Relaxed structures: Y2ScInN4

Biaxial strain was applied to Y2ScInN4 in the (001) plane. Positive strain is tensile. Indices refer to the conventional cell of the ordered crystal (Cmmm). On the tetragonal axes of the simpler crystal in which Sc and In aren't told apart, (001) is of the type {100}. The atoms and the rest of the lattice relaxed, so that the only stress is the imposed one.

Y2ScInN4 (Cmmm), relaxed in TM (VASP):
{"group": "Cmmm", "cell": {"a": 6.694, "b": 9.517, "c": 3.369}, "sites": [["In", "2b", 0, 0.5, 0], ["N", "4h", 0.242, 0, 0.5], ["N", "4i", 0, 0.2391, 0], ["Sc", "2a", 0, 0, 0], ["Y", "4f", 0.25, 0.25, 0.5]]}

Y2ScInN4 (Cmmm), -2.4% biaxial strain in the (001) plane, relaxed in r2SCAN (our DFT code):
{"group": "Cmmm", "cell": {"a": 6.534, "b": 9.293, "c": 3.415}, "sites": [["In", "2b", 0, 0.5, 0], ["N", "4h", 0.2419, 0, 0.5], ["N", "4i", 0, 0.2404, 0], ["Sc", "2a", 0, 0, 0], ["Y", "4f", 0.25, 0.25, 0.5]]}

Y2ScInN4 (Cmmm), -2.4% biaxial strain in the (001) plane, relaxed in PBEsol (our DFT code):
{"group": "Cmmm", "cell": {"a": 6.487, "b": 9.243, "c": 3.396}, "sites": [["In", "2b", 0, 0.5, 0], ["N", "4h", 0.2404, 0, 0.5], ["N", "4i", 0, 0.2394, 0], ["Sc", "2a", 0, 0, 0], ["Y", "4f", 0.25, 0.25, 0.5]]}

Y2ScInN4 (Cmmm), -2.4% biaxial strain in the (001) plane, relaxed in TM (VASP):
{"group": "Cmmm", "cell": {"a": 6.533, "b": 9.288, "c": 3.415}, "sites": [["In", "2b", 0, 0.5, 0], ["N", "4h", 0.2405, 0, 0.5], ["N", "4i", 0, 0.2407, 0], ["Sc", "2a", 0, 0, 0], ["Y", "4f", 0.25, 0.25, 0.5]]}

Y2ScInN4 (Cmmm), -1.2% biaxial strain in the (001) plane, relaxed in r2SCAN (our DFT code):
{"group": "Cmmm", "cell": {"a": 6.614, "b": 9.407, "c": 3.391}, "sites": [["In", "2b", 0, 0.5, 0], ["N", "4h", 0.2427, 0, 0.5], ["N", "4i", 0, 0.2395, 0], ["Sc", "2a", 0, 0, 0], ["Y", "4f", 0.25, 0.25, 0.5]]}

Y2ScInN4 (Cmmm), -1.2% biaxial strain in the (001) plane, relaxed in PBEsol (our DFT code):
{"group": "Cmmm", "cell": {"a": 6.566, "b": 9.357, "c": 3.372}, "sites": [["In", "2b", 0, 0.5, 0], ["N", "4h", 0.2414, 0, 0.5], ["N", "4i", 0, 0.2385, 0], ["Sc", "2a", 0, 0, 0], ["Y", "4f", 0.25, 0.25, 0.5]]}

Y2ScInN4 (Cmmm), -1.2% biaxial strain in the (001) plane, relaxed in TM (VASP):
{"group": "Cmmm", "cell": {"a": 6.614, "b": 9.402, "c": 3.392}, "sites": [["In", "2b", 0, 0.5, 0], ["N", "4h", 0.2412, 0, 0.5], ["N", "4i", 0, 0.2399, 0], ["Sc", "2a", 0, 0, 0], ["Y", "4f", 0.25, 0.25, 0.5]]}

Y2ScInN4 (Cmmm), +1.2% biaxial strain in the (001) plane, relaxed in r2SCAN (our DFT code):
{"group": "Cmmm", "cell": {"a": 6.774, "b": 9.636, "c": 3.35}, "sites": [["In", "2b", 0, 0.5, 0], ["N", "4h", 0.2445, 0, 0.5], ["N", "4i", 0, 0.2374, 0], ["Sc", "2a", 0, 0, 0], ["Y", "4f", 0.25, 0.25, 0.5]]}

Y2ScInN4 (Cmmm), +1.2% biaxial strain in the (001) plane, relaxed in PBEsol (our DFT code):
{"group": "Cmmm", "cell": {"a": 6.726, "b": 9.584, "c": 3.33}, "sites": [["In", "2b", 0, 0.5, 0], ["N", "4h", 0.2433, 0, 0.5], ["N", "4i", 0, 0.2364, 0], ["Sc", "2a", 0, 0, 0], ["Y", "4f", 0.25, 0.25, 0.5]]}

Y2ScInN4 (Cmmm), +1.2% biaxial strain in the (001) plane, relaxed in TM (VASP):
{"group": "Cmmm", "cell": {"a": 6.774, "b": 9.631, "c": 3.349}, "sites": [["In", "2b", 0, 0.5, 0], ["N", "4h", 0.2428, 0, 0.5], ["N", "4i", 0, 0.2381, 0], ["Sc", "2a", 0, 0, 0], ["Y", "4f", 0.25, 0.25, 0.5]]}

Y2ScInN4 (Cmmm), +2.4% biaxial strain in the (001) plane, relaxed in r2SCAN (our DFT code):
{"group": "Cmmm", "cell": {"a": 6.855, "b": 9.75, "c": 3.333}, "sites": [["In", "2b", 0, 0.5, 0], ["N", "4h", 0.2455, 0, 0.5], ["N", "4i", 0, 0.2363, 0], ["Sc", "2a", 0, 0, 0], ["Y", "4f", 0.25, 0.25, 0.5]]}

Y2ScInN4 (Cmmm), +2.4% biaxial strain in the (001) plane, relaxed in PBEsol (our DFT code):
{"group": "Cmmm", "cell": {"a": 6.806, "b": 9.698, "c": 3.311}, "sites": [["In", "2b", 0, 0.5, 0], ["N", "4h", 0.2442, 0, 0.5], ["N", "4i", 0, 0.2353, 0], ["Sc", "2a", 0, 0, 0], ["Y", "4f", 0.25, 0.25, 0.5]]}

Y2ScInN4 (Cmmm), +2.4% biaxial strain in the (001) plane, relaxed in TM (VASP):
{"group": "Cmmm", "cell": {"a": 6.855, "b": 9.745, "c": 3.33}, "sites": [["In", "2b", 0, 0.5, 0], ["N", "4h", 0.2435, 0, 0.5], ["N", "4i", 0, 0.2372, 0], ["Sc", "2a", 0, 0, 0], ["Y", "4f", 0.25, 0.25, 0.5]]}

Y2ScInN4 (Cmmm), +2.4% biaxial strain in the (001) plane, other dimensions held, relaxed in r2SCAN (our DFT code):
{"group": "Cmmm", "cell": {"a": 6.855, "b": 9.75, "c": 3.37}, "sites": [["In", "2b", 0, 0.5, 0], ["N", "4h", 0.2453, 0, 0.5], ["N", "4i", 0, 0.2365, 0], ["Sc", "2a", 0, 0, 0], ["Y", "4f", 0.25, 0.25, 0.5]]}

Y2ScInN4 (Cmmm), +2.4% biaxial strain in the (001) plane, other dimensions held, relaxed in PBEsol (our DFT code):
{"group": "Cmmm", "cell": {"a": 6.806, "b": 9.698, "c": 3.35}, "sites": [["In", "2b", 0, 0.5, 0], ["N", "4h", 0.244, 0, 0.5], ["N", "4i", 0, 0.2355, 0], ["Sc", "2a", 0, 0, 0], ["Y", "4f", 0.25, 0.25, 0.5]]}

Y2ScInN4 (Cmmm), +2.4% biaxial strain in the (001) plane, other dimensions held, relaxed in TM (VASP):
{"group": "Cmmm", "cell": {"a": 6.855, "b": 9.745, "c": 3.369}, "sites": [["In", "2b", 0, 0.5, 0], ["N", "4h", 0.2432, 0, 0.5], ["N", "4i", 0, 0.2374, 0], ["Sc", "2a", 0, 0, 0], ["Y", "4f", 0.25, 0.25, 0.5]]}
